Relaxed structures: Co4NiCu3

One point defect at a time was put into Co4NiCu3: Co vacancy (next to 6 Co, 4 Cu and 2 Ni); Cu vacancy; Ni-on-Cu antisite. The perfect cell has 32 atoms. Its lattice was held, and the atoms relaxed.

A neutral Co vacancy (next to 6 Co, 4 Cu and 2 Ni) in Co4NiCu3 (R-3m), 32-atom cell, spin-polarized, relaxed in r2SCAN:
{"group": "C2/m", "cell": {"a": 10.013, "b": 9.967, "c": 7.064, "beta": 90.37}, "sites": [["Co", "2d", 0, 0.5, 0.5], ["Co", "4e", 0.25, 0.25, 0], ["Co", "4g", 0, 0.2489, 0], ["Co", "4i", 0.2483, 0.5, 0.4987], ["Co", "8j", 0.1247, 0.1232, 0.7463], ["Co", "8j", 0.1264, 0.3749, 0.7514], ["Cu", "2a", 0, 0, 0], ["Cu", "2b", 0, 0.5, 0], ["Cu", "4f", 0.25, 0.25, 0.5], ["Cu", "8j", 0.1221, 0.1224, 0.2555], ["Cu", "8j", 0.1244, 0.3739, 0.25], ["Ni", "4h", 0, 0.2473, 0.5], ["Ni", "4i", 0.2484, 0, 0.0013]]}

A neutral Co vacancy (next to 6 Co, 4 Cu and 2 Ni) in Co4NiCu3 (R-3m), 32-atom cell, spin-polarized, relaxed in PBEsol:
{"group": "C2/m", "cell": {"a": 9.905, "b": 9.902, "c": 7.003, "beta": 90.02}, "sites": [["Co", "2d", 0, 0.5, 0.5], ["Co", "4e", 0.25, 0.25, 0], ["Co", "4g", 0, 0.2486, 0], ["Co", "4i", 0.2499, 0, 0.5042], ["Co", "8j", 0.1263, 0.1237, 0.7487], ["Co", "8j", 0.1265, 0.3751, 0.7501], ["Cu", "2a", 0, 0, 0], ["Cu", "2b", 0, 0.5, 0], ["Cu", "4f", 0.25, 0.25, 0.5], ["Cu", "8j", 0.1221, 0.1227, 0.2559], ["Cu", "8j", 0.1238, 0.374, 0.2491], ["Ni", "4h", 0, 0.2485, 0.5], ["Ni", "4i", 0.2493, 0, 0.0031]]}

A neutral Cu vacancy in Co4NiCu3 (R-3m), 32-atom cell, spin-polarized, relaxed in r2SCAN:
{"group": "C2/m", "cell": {"a": 10.013, "b": 9.967, "c": 7.064, "beta": 90.37}, "sites": [["Co", "2c", 0, 0, 0.5], ["Co", "2d", 0, 0.5, 0.5], ["Co", "4e", 0.25, 0.25, 0], ["Co", "4g", 0, 0.255, 0], ["Co", "4i", 0.2495, 0, 0.5023], ["Co", "8j", 0.1243, 0.3768, 0.7513], ["Co", "8j", 0.1261, 0.1257, 0.7518], ["Cu", "2a", 0, 0, 0], ["Cu", "4f", 0.25, 0.25, 0.5], ["Cu", "8j", 0.1225, 0.3772, 0.2463], ["Cu", "8j", 0.1251, 0.1254, 0.2491], ["Ni", "4h", 0, 0.2504, 0.5], ["Ni", "4i", 0.2447, 0.5, 0.9988]]}

A neutral Cu vacancy in Co4NiCu3 (R-3m), 32-atom cell, spin-polarized, relaxed in PBEsol:
{"group": "C2/m", "cell": {"a": 9.905, "b": 9.902, "c": 7.003, "beta": 90.02}, "sites": [["Co", "2c", 0, 0, 0.5], ["Co", "2d", 0, 0.5, 0.5], ["Co", "4e", 0.25, 0.25, 0], ["Co", "4g", 0, 0.2531, 0], ["Co", "4i", 0.249, 0.5, 0.4988], ["Co", "8j", 0.1238, 0.3765, 0.7536], ["Co", "8j", 0.1261, 0.1249, 0.7506], ["Cu", "2a", 0, 0, 0], ["Cu", "4f", 0.25, 0.25, 0.5], ["Cu", "8j", 0.1226, 0.3773, 0.2447], ["Cu", "8j", 0.125, 0.1256, 0.2499], ["Ni", "4h", 0, 0.251, 0.5], ["Ni", "4i", 0.2465, 0.5, 0.9979]]}

A neutral Ni-on-Cu antisite in Co4NiCu3 (R-3m), 32-atom cell, spin-polarized, relaxed in r2SCAN:
{"group": "C2/m", "cell": {"a": 10.013, "b": 9.967, "c": 7.064, "beta": 90.37}, "sites": [["Co", "2c", 0, 0, 0.5], ["Co", "2d", 0, 0.5, 0.5], ["Co", "4e", 0.25, 0.25, 0], ["Co", "4g", 0, 0.2516, 0], ["Co", "4i", 0.2499, 0.5, 0.5013], ["Co", "8j", 0.124, 0.3764, 0.7522], ["Co", "8j", 0.1246, 0.1253, 0.7508], ["Cu", "2a", 0, 0, 0], ["Cu", "4f", 0.25, 0.25, 0.5], ["Cu", "8j", 0.1249, 0.3749, 0.2512], ["Cu", "8j", 0.1256, 0.125, 0.2486], ["Ni", "2b", 0, 0.5, 0], ["Ni", "4h", 0, 0.2495, 0.5], ["Ni", "4i", 0.2474, 0.5, 0.0028]]}

A neutral Ni-on-Cu antisite in Co4NiCu3 (R-3m), 32-atom cell, spin-polarized, relaxed in PBEsol:
{"group": "C2/m", "cell": {"a": 9.905, "b": 9.902, "c": 7.003, "beta": 90.02}, "sites": [["Co", "2c", 0, 0, 0.5], ["Co", "2d", 0, 0.5, 0.5], ["Co", "4e", 0.25, 0.25, 0], ["Co", "4g", 0, 0.2513, 0], ["Co", "4i", 0.2497, 0.5, 0.5003], ["Co", "8j", 0.124, 0.376, 0.7522], ["Co", "8j", 0.125, 0.1251, 0.7503], ["Cu", "2a", 0, 0, 0], ["Cu", "4f", 0.25, 0.25, 0.5], ["Cu", "8j", 0.1248, 0.3753, 0.2498], ["Cu", "8j", 0.1253, 0.1251, 0.2497], ["Ni", "2b", 0, 0.5, 0], ["Ni", "4h", 0, 0.2503, 0.5], ["Ni", "4i", 0.2485, 0.5, 0.0005]]}
